Relaxed structures: Nb3Bi

In Nb3Bi, one Bi atom in 8 was replaced by Al, Sn or Sb. All runs used one cell of 32 atoms, in which the atoms and the lattice relaxed.

Al substituting for Bi in Nb3Bi (Pm-3n), 1 in 8, relaxed in r2SCAN (VASP):
{"group": "Im-3", "cell": {"a": 10.67}, "sites": [["Al", "2a", 0, 0, 0], ["Bi", "6b", 0, 0, 0.5], ["Bi", "8c", 0.25, 0.25, 0.25], ["Nb", "24g", 0, 0.1225, 0.2432], ["Nb", "24g", 0, 0.375, 0.25]]}

Al substituting for Bi in Nb3Bi (Pm-3n), 1 in 8, relaxed in PBEsol (VASP):
{"group": "Im-3", "cell": {"a": 10.579}, "sites": [["Al", "2a", 0, 0, 0], ["Bi", "6b", 0, 0, 0.5], ["Bi", "8c", 0.25, 0.25, 0.25], ["Nb", "24g", 0, 0.1228, 0.2436], ["Nb", "24g", 0, 0.3748, 0.2497]]}

Sn substituting for Bi in Nb3Bi (Pm-3n), 1 in 8, relaxed in r2SCAN (VASP):
{"group": "Im-3", "cell": {"a": 10.692}, "sites": [["Bi", "6b", 0, 0, 0.5], ["Bi", "8c", 0.25, 0.25, 0.25], ["Nb", "24g", 0, 0.1242, 0.2477], ["Nb", "24g", 0, 0.3749, 0.2499], ["Sn", "2a", 0, 0, 0]]}

Sn substituting for Bi in Nb3Bi (Pm-3n), 1 in 8, relaxed in PBEsol (VASP):
{"group": "Im-3", "cell": {"a": 10.601}, "sites": [["Bi", "6b", 0, 0, 0.5], ["Bi", "8c", 0.25, 0.25, 0.25], ["Nb", "24g", 0, 0.1243, 0.2479], ["Nb", "24g", 0, 0.3748, 0.2498], ["Sn", "2a", 0, 0, 0]]}

Sb substituting for Bi in Nb3Bi (Pm-3n), 1 in 8, relaxed in r2SCAN (VASP):
{"group": "Im-3", "cell": {"a": 10.685}, "sites": [["Bi", "6b", 0, 0, 0.5], ["Bi", "8c", 0.25, 0.25, 0.25], ["Nb", "24g", 0, 0.124, 0.2473], ["Nb", "24g", 0, 0.3752, 0.2499], ["Sb", "2a", 0, 0, 0]]}

Sb substituting for Bi in Nb3Bi (Pm-3n), 1 in 8, relaxed in PBEsol (VASP):
{"group": "Im-3", "cell": {"a": 10.595}, "sites": [["Bi", "6b", 0, 0, 0.5], ["Bi", "8c", 0.25, 0.25, 0.25], ["Nb", "24g", 0, 0.1242, 0.2473], ["Nb", "24g", 0, 0.3751, 0.25], ["Sb", "2a", 0, 0, 0]]}
